Magnetic moments of SrCr9P5 (P63/mmc)

The starting structure is that of SrNi9P5 (P63/mmc), with Ni replaced by Cr.

VASP relaxed the atoms and the lattice in PBE, with PBE PAW potentials (P, Cr_pv, Sr_sv), a 520 eV cutoff, Gaussian smearing of 0.1 eV and 5×5×3 k-points along the computed cell's own vectors. The spins are collinear and spin–orbit coupling is left out, so no moment has an orbital part. An atom's moment is the part within a sphere round it, so the atoms' moments needn't add up to the cell's. In a test, such moments on V to Ni lay typically 0.2 to 0.4 μB from measured ordered moments. In a test, a search of spin orders like the one below ended with antiparallel spins for three in four known antiferromagnets, and with parallel ones for seven in eight ferromagnets.

Computing times, on virtual CPUs of a shared server
Method | k-points | Work | Runs | Total CPU time
PBE (VASP) | 5×5×3 | 1 cell of 30 atoms, relaxed | 5 | 8.9 h
A total includes any relaxation, mostly from another method's geometry, and further runs for band edges, spin states, other properties or references, whose cells and meshes can differ.

The PBE formation energy is against the pure elements, each relaxed by the same method, and has no fitted corrections. In a test on known compounds, such values lay typically 0.05 eV per atom from measured enthalpies, and over 0.18 in one case of ten. It doesn't show whether the crystal is stable against other compounds.

The crystal is hexagonal, P63/mmc (No. 194), with a = 6.919 Å, c = 10.145 Å. These and the sites are of the conventional cell, and the computed one has 30 atoms.

Element | Site | Position | Spin moment in PBE (μB)
P | 6h | 0.3234, 0.1617, 1/4 | −0.01
P | 4f | 1/3, 2/3, 0.0686 | −0.01
Cr | 12k | 0.5345, 0.0690, 0.1051 | −0.14
Cr | 6h | 0.2082, 0.4163, 1/4 | 0.57
Sr | 2a | 0, 0, 0 | 0.00

Net spin moment of the 30-atom cell: PBE gives 1.64 μB
Formation energy: PBE gives −0.406 eV/atom
Volume: PBE gives 14.02 Å³ per atom

In PBE the state given has parallel spins, and no gap or one of under 0.1 eV. Its spins started with sizes of 3 μB on Cr. The crystal was first relaxed from a start with parallel spins, and two other patterns of signs were then tried at that geometry. The first state is the one given. The nearest other had antiparallel spins that cancel, and lay within 1 meV per atom of Cr of it, above or below. So small a difference leaves the true order open. The relaxation kept the symmetry of the atoms and their starting spins. Any distortions of under 0.02 Å were then averaged out.